Computed properties of Zr5MoN6 (P-3m1)

This crystal was modelled from Zr5TiN6 (P-3m1; itself made from ZrN by substitution) by replacing Ti by Mo.

r2SCAN: meta-GGA DFT (our DFT code), gave the structure
HSE06: hybrid DFT (our DFT code), at the r2SCAN geometry
PBEsol: plane-wave DFT (our DFT code), relaxed for itself

Computing times, on virtual CPUs of a shared AMD EPYC server
Method | k-points | One run
r2SCAN (our DFT code) | 11×11×2 | 45 s on 1 CPU
r2SCAN (GPAW) | 11×11×2 | not given
PBEsol (our DFT code) | 11×11×2 | 19 s on 1 CPU
rMS-RPBEl (VASP) | 11×11×2 | not given
r2SCAN+rVV10 (our DFT code) | 11×11×2 | 22 s on 1 CPU
HSE06 (our DFT code) | 10×10×2 | 36 s on 4 CPUs
HISS (our DFT code) | 10×10×2 | 46 s on 4 CPUs
PBEsol+DMFT (w2dynamics) | 14×14×2 | not given
One run is the wall time to compute the 12-atom cell from scratch, at fixed geometry with those k-points, plus any analysis of its bands, orbitals and charges, which differs between methods. DMFT's k-points and times are for primitive cells, which can have fewer atoms, and one run covers its bands and all the iterations of its loop.

HSE06 tends to make a metal's bands too wide and its moments too large, so a GGA is often nearer to measurement. The density of states is a broadened average over interpolated bands, and can be 20% or more from the value at the Fermi level itself.

The crystal is trigonal (P-3m1). Its primitive cell in POSCAR format:
Zr5MoN6
1.0
3.2306 0 0
-1.6153 2.7977 0
0 0 15.5514
N Mo Zr
6 1 5
Direct
0 0 0.2419
0.6667 0.3333 0.0777
0.3333 0.6667 0.9223
0 0 0.7581
0.6667 0.3333 0.5851
0.3333 0.6667 0.4149
0 0 0
0.3333 0.6667 0.1572
0.6667 0.3333 0.8428
0.3333 0.6667 0.6703
0 0 0.5
0.6667 0.3333 0.3297

Property | Method and value
Formation energy (eV/atom) | r2SCAN gives −1.643, PBEsol gives −1.650
Volume per atom (Å³) | r2SCAN gives 11.71, PBEsol gives 11.44
Bulk modulus (GPa) | PBEsol gives 281
Density of states within 0.4 eV of E_F (states/eV per atom) | r2SCAN gives 0.43, HSE06 gives 0.37, PBEsol gives 0.44
Shear modulus (GPa) | PBEsol gives 144
Debye temperature from elasticity (K) | PBEsol gives 636

It has no band gap in r2SCAN, and the states at the Fermi level are mainly Zr d and Mo d. It has none in HSE06 or HISS either. Local-orbital LDA in the program SIESTA disagrees on the formation energy, giving −2.151 eV/atom. Dynamical mean-field theory (PBEsol+DMFT in w2dynamics; U = 3.7 eV and J = 0.53 eV on Mo d; a static U of 6 eV on N p) describes the paramagnet at 600 K. Such results depend on U and J, and some true Mott insulators stay metals. The paramagnet is a Fermi liquid. It has a mass enhancement of 1.1 and no large unscreened d moment.

At 0 K, PBEsol finds no imaginary vibration at the zone centre, though the machine-learned potential PET-OMAD-S finds it unstable, with imaginary vibration in a supercell of 48 atoms (down to 61i cm⁻¹).